Relaxed structures: GaAlN2

In GaAlN2, one Al atom in 7 was replaced by Mg, Cd or Pb. All runs used one cell of 28 atoms, in which the atoms and the lattice relaxed.

Mg substituting for Al in GaAlN2 (R3m), 1 in 7, spin-polarized, relaxed in PBEsol (VASP):
{"group": "R3", "cell": {"a": 8.347, "c": 15.44}, "sites": [["Al", "9b", 0.0479, 0.811, 0.6659], ["Al", "9b", 0.1414, 0.43, 0.9987], ["Ga", "3a", 0, 0, 0.5006], ["Ga", "9b", 0.047, 0.8082, 0.1681], ["Ga", "9b", 0.1411, 0.4266, 0.5006], ["Mg", "3a", 0, 0, 0.9989], ["N", "3a", 0, 0, 0.1316], ["N", "3a", 0, 0, 0.6272], ["N", "9b", 0.0445, 0.8063, 0.2951], ["N", "9b", 0.0473, 0.81, 0.7893], ["N", "9b", 0.1291, 0.4114, 0.6245], ["N", "9b", 0.1449, 0.4288, 0.1217]]}

Cd substituting for Al in GaAlN2 (R3m), 1 in 7, spin-polarized, relaxed in PBEsol (VASP):
{"group": "R3", "cell": {"a": 8.404, "c": 15.454}, "sites": [["Al", "9b", 0.0426, 0.2336, 0.668], ["Al", "9b", 0.1448, 0.712, 0.0004], ["Cd", "3a", 0, 0, 0.0026], ["Ga", "3a", 0, 0, 0.4996], ["Ga", "9b", 0.0476, 0.2414, 0.1679], ["Ga", "9b", 0.1377, 0.7142, 0.4981], ["N", "3a", 0, 0, 0.3727], ["N", "3a", 0, 0, 0.8599], ["N", "9b", 0.0504, 0.2377, 0.5453], ["N", "9b", 0.0543, 0.2701, 0.0441], ["N", "9b", 0.1379, 0.709, 0.3709], ["N", "9b", 0.1434, 0.7136, 0.8771]]}

Pb substituting for Al in GaAlN2 (R3m), 1 in 7, spin-polarized, relaxed in PBEsol (VASP):
{"group": "R3", "cell": {"a": 8.44, "c": 15.561}, "sites": [["Al", "9b", 0.0424, 0.812, 0.6668], ["Al", "9b", 0.1437, 0.4372, 0.999], ["Ga", "3a", 0, 0, 0.5001], ["Ga", "9b", 0.0474, 0.8037, 0.1701], ["Ga", "9b", 0.1376, 0.4227, 0.4971], ["N", "3a", 0, 0, 0.1421], ["N", "3a", 0, 0, 0.627], ["N", "9b", 0.0405, 0.8021, 0.2963], ["N", "9b", 0.0475, 0.8105, 0.7897], ["N", "9b", 0.1104, 0.3875, 0.621], ["N", "9b", 0.1472, 0.4288, 0.1207], ["Pb", "3a", 0, 0, 0.9986]]}
